Relaxed structures: Ge3Si2

Biaxial strain was applied to Ge3Si2 in the (0001) plane. Positive strain is tensile. Indices refer to the conventional cell of the ordered crystal (R-3m). On the cubic axes of the simpler crystal in which Si and Ge aren't told apart, (0001) is of the type {111}. The atoms and the rest of the lattice relaxed, so that the only stress is the imposed one.

Ge3Si2 (R-3m), relaxed in PBEsol (VASP):
{"group": "R-3m", "cell": {"a": 3.937, "c": 48.203}, "sites": [["Ge", "6c", 0, 0, 0.1237], ["Ge", "6c", 0, 0, 0.2757], ["Ge", "6c", 0, 0, 0.4746], ["Si", "6c", 0, 0, 0.074], ["Si", "6c", 0, 0, 0.3257]]}

Ge3Si2 (R-3m), -2.4% biaxial strain in the (0001) plane, relaxed in PBEsol (VASP):
{"group": "R-3m", "cell": {"a": 3.842, "c": 48.69}, "sites": [["Ge", "6c", 0, 0, 0.1234], ["Ge", "6c", 0, 0, 0.2761], ["Ge", "6c", 0, 0, 0.475], ["Si", "6c", 0, 0, 0.0743], ["Si", "6c", 0, 0, 0.3254]]}

Ge3Si2 (R-3m), -2.4% biaxial strain in the (0001) plane, relaxed in r2SCAN (VASP):
{"group": "R-3m", "cell": {"a": 3.85, "c": 48.768}, "sites": [["Ge", "6c", 0, 0, 0.1234], ["Ge", "6c", 0, 0, 0.276], ["Ge", "6c", 0, 0, 0.475], ["Si", "6c", 0, 0, 0.0743], ["Si", "6c", 0, 0, 0.3254]]}

Ge3Si2 (R-3m), -1.2% biaxial strain in the (0001) plane, relaxed in PBEsol (VASP):
{"group": "R-3m", "cell": {"a": 3.89, "c": 48.44}, "sites": [["Ge", "6c", 0, 0, 0.1235], ["Ge", "6c", 0, 0, 0.2759], ["Ge", "6c", 0, 0, 0.4748], ["Si", "6c", 0, 0, 0.0742], ["Si", "6c", 0, 0, 0.3255]]}

Ge3Si2 (R-3m), -1.2% biaxial strain in the (0001) plane, relaxed in r2SCAN (VASP):
{"group": "R-3m", "cell": {"a": 3.897, "c": 48.535}, "sites": [["Ge", "6c", 0, 0, 0.1236], ["Ge", "6c", 0, 0, 0.2759], ["Ge", "6c", 0, 0, 0.4748], ["Si", "6c", 0, 0, 0.0742], ["Si", "6c", 0, 0, 0.3256]]}

Ge3Si2 (R-3m), +1.2% biaxial strain in the (0001) plane, relaxed in PBEsol (VASP):
{"group": "R-3m", "cell": {"a": 3.984, "c": 47.98}, "sites": [["Ge", "6c", 0, 0, 0.1239], ["Ge", "6c", 0, 0, 0.2756], ["Ge", "6c", 0, 0, 0.4745], ["Si", "6c", 0, 0, 0.0739], ["Si", "6c", 0, 0, 0.3258]]}

Ge3Si2 (R-3m), +1.2% biaxial strain in the (0001) plane, relaxed in r2SCAN (VASP):
{"group": "R-3m", "cell": {"a": 3.992, "c": 48.109}, "sites": [["Ge", "6c", 0, 0, 0.1239], ["Ge", "6c", 0, 0, 0.2756], ["Ge", "6c", 0, 0, 0.4745], ["Si", "6c", 0, 0, 0.074], ["Si", "6c", 0, 0, 0.3258]]}

Ge3Si2 (R-3m), +2.4% biaxial strain in the (0001) plane, relaxed in PBEsol (VASP):
{"group": "R-3m", "cell": {"a": 4.031, "c": 47.774}, "sites": [["Ge", "6c", 0, 0, 0.124], ["Ge", "6c", 0, 0, 0.2754], ["Ge", "6c", 0, 0, 0.4743], ["Si", "6c", 0, 0, 0.0738], ["Si", "6c", 0, 0, 0.3259]]}

Ge3Si2 (R-3m), +2.4% biaxial strain in the (0001) plane, relaxed in r2SCAN (VASP):
{"group": "R-3m", "cell": {"a": 4.039, "c": 47.918}, "sites": [["Ge", "6c", 0, 0, 0.1241], ["Ge", "6c", 0, 0, 0.2754], ["Ge", "6c", 0, 0, 0.4744], ["Si", "6c", 0, 0, 0.0739], ["Si", "6c", 0, 0, 0.3259]]}

Ge3Si2 (R-3m), +2.4% biaxial strain in the (0001) plane, other dimensions held, relaxed in PBEsol (VASP):
{"group": "R-3m", "cell": {"a": 4.031, "c": 48.203}, "sites": [["Ge", "6c", 0, 0, 0.1239], ["Ge", "6c", 0, 0, 0.2755], ["Ge", "6c", 0, 0, 0.4744], ["Si", "6c", 0, 0, 0.0739], ["Si", "6c", 0, 0, 0.3258]]}

Ge3Si2 (R-3m), +2.4% biaxial strain in the (0001) plane, other dimensions held, relaxed in r2SCAN (VASP):
{"group": "R-3m", "cell": {"a": 4.039, "c": 48.307}, "sites": [["Ge", "6c", 0, 0, 0.124], ["Ge", "6c", 0, 0, 0.2755], ["Ge", "6c", 0, 0, 0.4744], ["Si", "6c", 0, 0, 0.074], ["Si", "6c", 0, 0, 0.3258]]}
